Tetragonal MgTaCoAu from first principles

MgTaCoAu was modelled from MgTaPt2 (P4/mmm) by making a 1 + 1 superlattice of Pt and Au (001) planes, then replacing Pt by Co.

Structure relaxed by r2SCAN in the program VASP. Also run on that structure: RPA@r2SCAN (VASP). Relaxed separately: PBEsol (VASP) and the machine-learned potential PET-OMat-S.

Computing times, on virtual CPUs of a shared Intel Xeon server
Method | k-points | One run
r2SCAN (VASP) | 12×12×5 | not given
r2SCAN (GPAW) | 12×12×5 | 2.2 min on 6 CPUs
PBEsol (VASP) | 12×12×5 | not given
r2SCAN+rVV10 (VASP) | 12×12×5 | not given
SCAN+rVV10 (VASP) | 12×12×5 | not given
RPA@r2SCAN (VASP) | n/a | not given
PET-OMat-S | n/a | under 1 s on 1 CPU
PBEsol+DMFT (w2dynamics) | 18×18×8 | not given
One run is the wall time to compute the 4-atom cell from scratch, at fixed geometry with those k-points, plus any analysis of its bands, orbitals and charges, which differs between methods. The RPA's time for a cell covers about twenty starts of its program, on the primitive cell and several k-meshes, which count as one run. DMFT's k-points and times are for primitive cells, which can have fewer atoms, and one run covers its bands and all the iterations of its loop.

The properties listed below are for a state with no moment on Co. The RPA's numerical error is about 5 meV per atom in a crystal with a clear gap and 15 in one without, or at times three times that, so it doesn't resolve smaller differences. Its formation energies count from magnetic elements whose own energies can be 0.1 to 0.2 eV per atom off. The Fermi velocity is from interpolated bands, which at times puts it 10 to 20% too low. The density of states is a broadened average over interpolated bands, and can be 20% or more from the value at the Fermi level itself.

Tetragonal, P4mm (No. 99), with a = 2.981 Å, c = 7.050 Å
Mg 1a (0, 0, 0.019)
Ta 1a (0, 0, 0.462)
Au 1b (1/2, 1/2, 0.754)
Co 1b (1/2, 1/2, 0.264)

At 0 K, PET-OMat-S finds a vibration that is very soft or unstable.

Formation energy (eV/atom): r2SCAN gives −0.121, PBEsol gives −0.195, RPA@r2SCAN gives −0.127, PET-OMat-S gives −0.193
Volume per atom (Å³): r2SCAN gives 15.66, PBEsol gives 15.47, PET-OMat-S gives 16.40
Bulk modulus (GPa): PET-OMat-S gives 85
Density of states at E_F (states/eV per atom): r2SCAN gives 0.77, PBEsol gives 0.78
Mean Fermi velocity (10⁵ m/s): r2SCAN gives 3.3, PBEsol gives 3.3

It has no band gap in r2SCAN, and the states at the Fermi level are mainly Co d and Ta d. The hybrid HSE06 in the program VASP has no result, as it failed a test of convergence. The force field EAM has no result, as it relaxes the parent to another structure. Dynamical mean-field theory (PBEsol+DMFT in w2dynamics; U = 7.3 eV and J = 0.88 eV on Co d) describes the paramagnet at 600 K. Such results depend on U and J. The paramagnet is a Fermi liquid. It has a mass enhancement of 1.3 and no large unscreened d moment.